Relaxed structures: WMoTe4

In WMoTe4, every Te atom was replaced by S or Se. Each began in the structure of WMoTe4, and the atoms and the lattice relaxed within its symmetry.

WMoTe4 (P-6m2), relaxed in rVV10 (VASP):
{"group": "P-6m2", "cell": {"a": 3.605, "c": 14.271}, "sites": [["Mo", "1b", 0, 0, 0.5], ["Te", "2g", 0, 0, 0.1286], ["Te", "2i", "2/3", "1/3", 0.3719], ["W", "1e", "2/3", "1/3", 0]]}

WMoSe4 (P-6m2), relaxed in rVV10 (VASP):
{"group": "P-6m2", "cell": {"a": 3.36, "c": 13.174}, "sites": [["Mo", "1b", 0, 0, 0.5], ["Se", "2g", 0, 0, 0.1291], ["Se", "2i", "2/3", "1/3", 0.3716], ["W", "1e", "2/3", "1/3", 0]]}
